Crystal record: Ca3Mg2Ni13 (R-3m)

The starting structure is Materials Project mp-1227816.

Method
VASP relaxed the atoms and the lattice in PBE, with PBE PAW potentials (Mg, Ca_pv, Ni_pv), a 520 eV cutoff, Gaussian smearing of 0.1 eV and 6×6×6 k-points along the computed cell's own vectors. The spins are collinear and spin–orbit coupling is left out, so no moment has an orbital part. An atom's moment is the part within a sphere round it, so the atoms' moments needn't add up to the cell's. In a test, a search of spin orders like the one below ended with antiparallel spins for three in four known antiferromagnets, and with parallel ones for seven in eight ferromagnets.

Computing times, on virtual CPUs of a shared Intel Xeon server
Method | k-points | Work | Runs | Total CPU time
PBE (VASP) | 6×6×6 | 1 cell of 18 atoms, relaxed | 3 | 3.4 h
A total includes any relaxation, mostly from another method's geometry, and further runs for band edges, spin states, other properties or references, whose cells and meshes can differ.

The PBE formation energy is against the pure elements, each relaxed by the same method, and has no fitted corrections. In a test on known compounds, such values lay typically 0.05 eV per atom from measured enthalpies, and over 0.18 in one case of ten. It doesn't show whether the crystal is stable against other compounds.

Structure
The crystal is trigonal (R-3m). Its 18-atom cell in POSCAR format:
Ca3Mg2Ni13
1.0
2.462 4.2644 0
-2.462 4.2644 0
0 -2.8429 12.0366
Mg Ca Ni
2 3 13
Direct
0.5917 0.5917 0.775
0.4083 0.4083 0.225
0.5 0.5 0.5
0.9572 0.9572 0.8715
0.0428 0.0428 0.1285
0.8341 0.8341 0.5022
0.1659 0.1659 0.4978
0.5528 0.0555 0.6638
0.0555 0.5528 0.6638
0.0555 0.0555 0.6638
0.4472 0.9445 0.3362
0.9445 0.4472 0.3362
0.9445 0.9445 0.3362
0.7228 0.7228 0.1684
0.2772 0.2772 0.8316
0.5 0 0
0.5 0.5 0
0 0.5 0

Spin moments in μB, in the same order of atoms:
PBE: 0.00 0.00 −0.04 −0.03 −0.03 0.39 0.39 0.34 0.34 0.34 0.34 0.34 0.34 0.16 0.16 0.16 0.16 0.16

Results
Property | Method and value
Net spin moment of the 18-atom cell | PBE gives 3.30 μB
Formation energy | PBE gives −0.171 eV/atom
Volume | PBE gives 14.04 Å³ per atom

In PBE the state given has parallel spins, and no gap or one of under 0.1 eV. Its spins started with sizes of 1.5 μB on Ni. The crystal was first relaxed from a start with parallel spins, and one other pattern of signs was then tried at that geometry. The first state is the one given. The other had antiparallel spins that cancel, and lay 5 meV per atom of Ni above it. So small a difference leaves the true order open. The relaxation kept the symmetry of the atoms and their starting spins. Any distortions of under 0.02 Å were then averaged out.

Experiment
The measured lattice constant a is 4.9783 Å (Zhang et al., 2009), while PBE gives 4.924 Å. The measured lattice constant c is 36.18 Å (Zhang et al., 2009), while PBE gives 36.110 Å.